Crystal record: CrMnP (P4/nmm)

This crystal was built from VMnP (P4/nmm; itself made from NaMnAs by substitution) by replacing V by Cr.

GPAW relaxed the cell in PBE, with GPAW's PBE PAW data sets, plane waves to 550 eV, Gaussian smearing of 0.1 eV. A copy was also relaxed with the machine-learned potential PET-OMat-S.

Computing times, on virtual CPUs of a shared server
Method | k-points | One run
PBE (GPAW) | 11×11×6 | 1.7 min on 8 CPUs
PET-OMat-S | n/a | under 1 s on 1 CPU
One run is the wall time to compute the 6-atom cell from scratch, at fixed geometry with those k-points, plus any analysis of its bands, orbitals and charges, which differs between methods.

The density of states is a broadened average over interpolated bands, and can be 20% or more from the value at the Fermi level itself. The formation energy's elemental references include antiferromagnetic fcc Mn and orthorhombic P. The spins were started parallel, and another order may lie lower.

The crystal is tetragonal (P4/nmm). Its primitive cell in extended XYZ format, in Å:
6
Lattice="0 -2.4451 2.4451 0 2.4451 2.4451 -5.8812 0 0" pbc="T T T"
P -1.565 -1.223 1.223
P -4.316 1.223 1.223
Cr -3.855 -1.223 1.223
Cr -2.026 1.223 1.223
Mn 0 0 2.445
Mn 0 0 0

At 0 K, PET-OMat-S finds no imaginary vibration in a supercell of 24 atoms.

Property | PBE | PET-OMat-S
Formation energy (eV/atom) | −0.411 | −0.461
Spin moment per atom (μB) | 0.73 | n/a
Volume per atom (Å³) | 11.72 | 11.82
Bulk modulus (GPa) | n/a | 141
Density of states at E_F (states/eV per atom) | 0.99 | n/a

It has no band gap in PBE, and the states at the Fermi level are mainly Cr d and Mn d.